Mg2Hg3S4Se (R3m)

Mg2Hg3S4Se was modelled from Mg2Zn3S4Se (R3m; itself made from ZnS by substitution) by replacing Zn by Hg.

Method
We optimised the atoms and lattice with plane-wave PBE in Quantum ESPRESSO, keeping the symmetry. We then ran the hybrid PBE0 (VASP) and mBJ (VASP) on the result. For comparison we relaxed it with the machine-learned potential SevenNet-0.

Computing times, on virtual CPUs of a shared server
Method | k-points | One run
PBE (Quantum ESPRESSO) | 7×7×7 | 4.5 min on 8 CPUs
mBJ (VASP) | 7×7×7 | not given
PBE0 (VASP) | 4×4×4 | not given
SevenNet-0 | n/a | under 1 s on 1 CPU
One run is the wall time to compute the 10-atom cell from scratch, at fixed geometry with those k-points, plus any analysis of its bands, orbitals and charges, which differs between methods.

Spin-orbit coupling is left out of the properties listed below, though the crystal holds Hg. The formation energy's elemental references include the S8 molecule.

Structure
The crystal is trigonal (R3m). Its primitive cell in extended XYZ format, in Å:
10
Lattice="-2.1057 3.6471 0 -4.2114 0 0 2.1057 -1.2157 17.0064" pbc="T T T"
Mg -2.106 1.216 6.844
Mg -4.211 2.431 16.945
S 0 0 16.291
S -4.211 2.431 12.792
S -2.106 1.216 9.32
S 0 0 2.407
Hg 0 0 13.695
Hg -4.211 2.431 10.203
Hg -4.211 2.431 3.296
Se -4.211 2.431 5.994

Stability
At 0 K, SevenNet-0 finds no imaginary vibration in a supercell of 40 atoms.

Properties
Property | Method and value
Band gap (eV) | PBE gives 0.32, PBE0 gives 1.86, mBJ gives 1.35
Formation energy (eV/atom) | PBE gives −0.616, SevenNet-0 gives −0.605
Volume per atom (Å³) | PBE gives 26.12, SevenNet-0 gives 26.24
Bulk modulus (GPa) | SevenNet-0 gives 47
Harmonic-mean electron mass (m_e) | PBE gives 0.057
Harmonic-mean hole mass (m_e) | PBE gives 0.16

In PBE the gap is direct; the valence edge is mainly S p; the conduction edge is mainly Hg s and S s.